Relaxed structures: InGaAl4Sb6

One point defect at a time was put into InGaAl4Sb6: In-on-Sb antisite (site 1 of 6); Al-on-Sb antisite (site 4 of 6). The perfect cell has 36 atoms. Its lattice was held, and the atoms relaxed.

InGaAl4Sb6 (P3m1), relaxed in PBE (VASP):
{"group": "P3m1", "cell": {"a": 4.453, "c": 21.789}, "sites": [["Al", "1a", 0, 0, 0.9944], ["Al", "1b", "1/3", "2/3", 0.6663], ["Al", "1c", "2/3", "1/3", 0.3386], ["Al", "1c", "2/3", "1/3", 0.8305], ["Ga", "1a", 0, 0, 0.5028], ["In", "1b", "1/3", "2/3", 0.1678], ["Sb", "1a", 0, 0, 0.1176], ["Sb", "1a", 0, 0, 0.6263], ["Sb", "1b", "1/3", "2/3", 0.2989], ["Sb", "1b", "1/3", "2/3", 0.7902], ["Sb", "1c", "2/3", "1/3", 0.4624], ["Sb", "1c", "2/3", "1/3", 0.9543]]}

A neutral In-on-Sb antisite (site 1 of 6) in InGaAl4Sb6 (P3m1), 36-atom cell, relaxed in PBE (VASP):
{"group": "P31m", "cell": {"a": 7.712, "c": 21.789}, "sites": [["Al", "1a", 0, 0, 0.1691], ["Al", "1a", 0, 0, 0.6614], ["Al", "2b", "1/3", "2/3", 0.1684], ["Al", "2b", "1/3", "2/3", 0.6616], ["Al", "3c", 0, 0.3331, 0.3331], ["Al", "3c", 0, 0.6676, 0.0083], ["Ga", "3c", 0, 0.6664, 0.497], ["In", "1a", 0, 0, 0.0432], ["In", "3c", 0, 0.3309, 0.8329], ["Sb", "1a", 0, 0, 0.5372], ["Sb", "2b", "1/3", "2/3", 0.0446], ["Sb", "2b", "1/3", "2/3", 0.5373], ["Sb", "3c", 0, 0.3331, 0.7012], ["Sb", "3c", 0, 0.3334, 0.209], ["Sb", "3c", 0, 0.6651, 0.8841], ["Sb", "3c", 0, 0.6669, 0.3731]]}

A neutral Al-on-Sb antisite (site 4 of 6) in InGaAl4Sb6 (P3m1), 36-atom cell, relaxed in PBE (VASP):
{"group": "P31m", "cell": {"a": 7.712, "c": 21.789}, "sites": [["Al", "1a", 0, 0, 0.1705], ["Al", "1a", 0, 0, 0.5359], ["Al", "1a", 0, 0, 0.6584], ["Al", "2b", "1/3", "2/3", 0.1705], ["Al", "2b", "1/3", "2/3", 0.6582], ["Al", "3c", 0, 0.3322, 0.336], ["Al", "3c", 0, 0.6665, 0.0052], ["Ga", "3c", 0, 0.6834, 0.5022], ["In", "3c", 0, 0.3335, 0.8302], ["Sb", "1a", 0, 0, 0.0457], ["Sb", "2b", "1/3", "2/3", 0.0456], ["Sb", "2b", "1/3", "2/3", 0.5344], ["Sb", "3c", 0, 0.3332, 0.6987], ["Sb", "3c", 0, 0.3335, 0.2109], ["Sb", "3c", 0, 0.6665, 0.3762], ["Sb", "3c", 0, 0.6675, 0.8813]]}
